Relaxed structures: W3SnS6Se2

Biaxial strain was applied to W3SnS6Se2 in the (001) plane. Positive strain is tensile. Indices refer to the conventional cell of the ordered crystal (Pm). The atoms and the rest of the lattice relaxed, so that the only stress is the imposed one.

W3SnS6Se2 (Pm), +1% biaxial strain in the (001) plane, relaxed in PBE+D3(BJ) (VASP):
{"group": "Pm", "cell": {"a": 5.926, "b": 3.3, "c": 12.084, "beta": 90.24}, "sites": [["S", "1a", 0.3079, 0, 0.6194], ["S", "1a", 0.6628, 0, 0.1265], ["S", "1b", 0.1631, 0.5, 0.1235], ["S", "1b", 0.1653, 0.5, 0.3735], ["S", "1b", 0.8609, 0.5, 0.8762], ["S", "1b", 0.864, 0.5, 0.6147], ["Se", "1a", 0.3147, 0, 0.8898], ["Se", "1a", 0.6649, 0, 0.3869], ["Sn", "1a", 0.6648, 0, 0.7439], ["W", "1a", 0.3281, 0, 0.2488], ["W", "1b", 0.1665, 0.5, 0.7479], ["W", "1b", 0.8369, 0.5, 0.2488]]}

W3SnS6Se2 (Pm), +2% biaxial strain in the (001) plane, relaxed in PBE+D3(BJ) (VASP):
{"group": "Pm", "cell": {"a": 5.984, "b": 3.333, "c": 12.036, "beta": 90.25}, "sites": [["S", "1a", 0.307, 0, 0.6198], ["S", "1a", 0.6622, 0, 0.1269], ["S", "1b", 0.1627, 0.5, 0.1238], ["S", "1b", 0.1648, 0.5, 0.3733], ["S", "1b", 0.8636, 0.5, 0.8763], ["S", "1b", 0.8656, 0.5, 0.6148], ["Se", "1a", 0.3139, 0, 0.8892], ["Se", "1a", 0.6646, 0, 0.3865], ["Sn", "1a", 0.6658, 0, 0.7443], ["W", "1a", 0.3272, 0, 0.2488], ["W", "1b", 0.166, 0.5, 0.7476], ["W", "1b", 0.8366, 0.5, 0.2488]]}

W3SnS6Se2 (Pm), +3% biaxial strain in the (001) plane, relaxed in PBE+D3(BJ) (VASP):
{"group": "Pm", "cell": {"a": 6.043, "b": 3.365, "c": 11.991, "beta": 90.25}, "sites": [["S", "1a", 0.3063, 0, 0.6201], ["S", "1a", 0.6616, 0, 0.1274], ["S", "1b", 0.1623, 0.5, 0.1242], ["S", "1b", 0.1641, 0.5, 0.373], ["S", "1b", 0.8664, 0.5, 0.8765], ["S", "1b", 0.8673, 0.5, 0.6147], ["Se", "1a", 0.313, 0, 0.8885], ["Se", "1a", 0.6641, 0, 0.3861], ["Sn", "1a", 0.6669, 0, 0.7447], ["W", "1a", 0.3262, 0, 0.2489], ["W", "1b", 0.1656, 0.5, 0.7472], ["W", "1b", 0.8363, 0.5, 0.2487]]}

W3SnS6Se2 (Pm), +3% biaxial strain in the (001) plane, other dimensions held, relaxed in PBE+D3(BJ) (VASP):
{"group": "Pm", "cell": {"a": 6.043, "b": 3.365, "c": 12.136, "beta": 90.24}, "sites": [["S", "1a", 0.3062, 0, 0.6215], ["S", "1a", 0.6617, 0, 0.1289], ["S", "1b", 0.1624, 0.5, 0.1256], ["S", "1b", 0.1641, 0.5, 0.3717], ["S", "1b", 0.866, 0.5, 0.8748], ["S", "1b", 0.8676, 0.5, 0.616], ["Se", "1a", 0.313, 0, 0.8871], ["Se", "1a", 0.664, 0, 0.3848], ["Sn", "1a", 0.6669, 0, 0.7443], ["W", "1a", 0.3262, 0, 0.249], ["W", "1b", 0.1656, 0.5, 0.7473], ["W", "1b", 0.8363, 0.5, 0.2489]]}
